Relaxed structures: InSn

Biaxial strain was applied to InSn in the (11-20) plane. Positive strain is tensile. The atoms and the rest of the lattice relaxed, so that the only stress is the imposed one.

InSn (P63/mmc), relaxed in PBEsol (our DFT code):
{"group": "P6_3/mmc", "cell": {"a": 4.398, "c": 6.722}, "sites": [["In", "2a", 0, 0, 0], ["Sn", "2c", "1/3", "2/3", 0.25]]}

InSn (P63/mmc), relaxed in r2SCAN (our DFT code):
{"group": "P6_3/mmc", "cell": {"a": 4.442, "c": 6.749}, "sites": [["In", "2a", 0, 0, 0], ["Sn", "2c", "1/3", "2/3", 0.25]]}

InSn (P63/mmc), relaxed in PBE+D3(BJ) (CP2K):
{"group": "P6_3/mmc", "cell": {"a": 4.444, "c": 6.813}, "sites": [["In", "2a", 0, 0, 0], ["Sn", "2c", "1/3", "2/3", 0.25]]}

InSn (P63/mmc), -1% biaxial strain in the (11-20) plane, relaxed in PBEsol (our DFT code):
{"group": "Cmcm", "cell": {"a": 4.466, "b": 7.541, "c": 6.655}, "sites": [["In", "4a", 0, 0, 0], ["Sn", "4c", 0, 0.3376, 0.75]]}

InSn (P63/mmc), -1% biaxial strain in the (11-20) plane, relaxed in PBE+D3(BJ) (CP2K):
{"group": "Cmcm", "cell": {"a": 4.514, "b": 7.621, "c": 6.745}, "sites": [["In", "4a", 0, 0, 0], ["Sn", "4c", 0, 0.3376, 0.75]]}

InSn (P63/mmc), -0.5% biaxial strain in the (11-20) plane, relaxed in PBEsol (our DFT code):
{"group": "Cmcm", "cell": {"a": 4.432, "b": 7.579, "c": 6.689}, "sites": [["In", "4a", 0, 0, 0], ["Sn", "4c", 0, 0.3354, 0.75]]}

InSn (P63/mmc), -0.5% biaxial strain in the (11-20) plane, relaxed in PBE+D3(BJ) (CP2K):
{"group": "Cmcm", "cell": {"a": 4.478, "b": 7.659, "c": 6.78}, "sites": [["In", "4a", 0, 0, 0], ["Sn", "4c", 0, 0.3354, 0.75]]}

InSn (P63/mmc), +0.5% biaxial strain in the (11-20) plane, relaxed in PBEsol (our DFT code):
{"group": "Cmcm", "cell": {"a": 4.364, "b": 7.655, "c": 6.756}, "sites": [["In", "4a", 0, 0, 0], ["Sn", "4c", 0, 0.3312, 0.25]]}

InSn (P63/mmc), +0.5% biaxial strain in the (11-20) plane, relaxed in PBE+D3(BJ) (CP2K):
{"group": "Cmcm", "cell": {"a": 4.41, "b": 7.736, "c": 6.848}, "sites": [["In", "4a", 0, 0, 0], ["Sn", "4c", 0, 0.3312, 0.25]]}

InSn (P63/mmc), +1% biaxial strain in the (11-20) plane, relaxed in PBEsol (our DFT code):
{"group": "Cmcm", "cell": {"a": 4.33, "b": 7.693, "c": 6.79}, "sites": [["In", "4a", 0, 0, 0], ["Sn", "4c", 0, 0.3291, 0.25]]}

InSn (P63/mmc), +1% biaxial strain in the (11-20) plane, relaxed in r2SCAN (our DFT code):
{"group": "Cmcm", "cell": {"a": 4.377, "b": 7.77, "c": 6.816}, "sites": [["In", "4a", 0, 0, 0], ["Sn", "4c", 0, 0.3293, 0.25]]}

InSn (P63/mmc), +1% biaxial strain in the (11-20) plane, relaxed in PBE+D3(BJ) (CP2K):
{"group": "Cmcm", "cell": {"a": 4.377, "b": 7.775, "c": 6.882}, "sites": [["In", "4a", 0, 0, 0], ["Sn", "4c", 0, 0.3292, 0.25]]}

InSn (P63/mmc), +1% biaxial strain in the (11-20) plane, other dimensions held, relaxed in PBEsol (our DFT code):
{"group": "Cmcm", "cell": {"a": 4.398, "b": 7.693, "c": 6.79}, "sites": [["In", "4a", 0, 0, 0], ["Sn", "4c", 0, 0.3317, 0.25]]}

InSn (P63/mmc), +1% biaxial strain in the (11-20) plane, other dimensions held, relaxed in PBE+D3(BJ) (CP2K):
{"group": "Cmcm", "cell": {"a": 4.444, "b": 7.775, "c": 6.882}, "sites": [["In", "4a", 0, 0, 0], ["Sn", "4c", 0, 0.3317, 0.25]]}
